CaCu2AgZn2 (P-3m1)

This crystal was modelled from CaAu2AgZn2 (P-3m1) by replacing Au by Cu.

We optimised the atoms and lattice with plane-wave r2SCAN, keeping the symmetry. For comparison we relaxed it with the hybrid HSE06, PBEsol and the machine-learned potential SevenNet-l3i5.

Computing times, on virtual CPUs of a shared AMD EPYC server
Method | k-points | One run
r2SCAN | 10×10×6 | 38 s on 1 CPU
PBEsol | 10×10×6 | 33 s on 1 CPU
r2SCAN+rVV10 | 10×10×6 | 30 s on 1 CPU
HSE06 | 8×8×5 | 48 s on 4 CPUs
HSE03 | 8×8×5 | 41 s on 4 CPUs
SevenNet-l3i5 | n/a | under 1 s on 1 CPU
One run is the wall time to compute the 6-atom cell from scratch, at fixed geometry with those k-points, plus any analysis of its bands, orbitals and charges, which differs between methods.

HSE06 tends to make a metal's bands too wide and its moments too large, so a GGA is often nearer to measurement. The density of states is a broadened average over interpolated bands, and can be 20% or more from the value at the Fermi level itself.

The crystal is trigonal (P-3m1). Its primitive cell in JSON:
{"lattice_angstrom": [[-4.2714, 0.0, 0.0], [2.1357, -3.6991, 0.0], [0.0, 0.0, 6.567]], "species": ["Ca", "Zn", "Zn", "Ag", "Cu", "Cu"], "fractional": [[0.0, 0.0, 0.0], [0.3333, 0.6667, 0.6941], [0.6667, 0.3333, 0.3059], [0.0, 0.0, 0.5], [0.3333, 0.6667, 0.3062], [0.6667, 0.3333, 0.6938]]}

At 0 K, r2SCAN finds no imaginary vibration at the zone centre.

Formation energy (eV/atom): r2SCAN gives −0.120, HSE06 gives −0.121, PBEsol gives −0.118, SevenNet-l3i5 gives −0.136
Volume per atom (Å³): r2SCAN gives 17.29, HSE06 gives 17.91, PBEsol gives 16.81, SevenNet-l3i5 gives 17.68
Bulk modulus (GPa): HSE06 gives 59, PBEsol gives 71, SevenNet-l3i5 gives 69
Density of states at E_F (states/eV per atom): r2SCAN gives 0.37, HSE06 gives 0.30, PBEsol gives 0.38
Shear modulus (GPa): HSE06 gives 31, SevenNet-l3i5 gives 20
Debye temperature from elasticity (K): HSE06 gives 284, SevenNet-l3i5 gives 228
Highest phonon at Γ (cm⁻¹): r2SCAN gives 204, HSE06 gives 192, PBEsol gives 209, SevenNet-l3i5 gives 195

It has no band gap in r2SCAN. It has none in HSE06 or HSE03 either.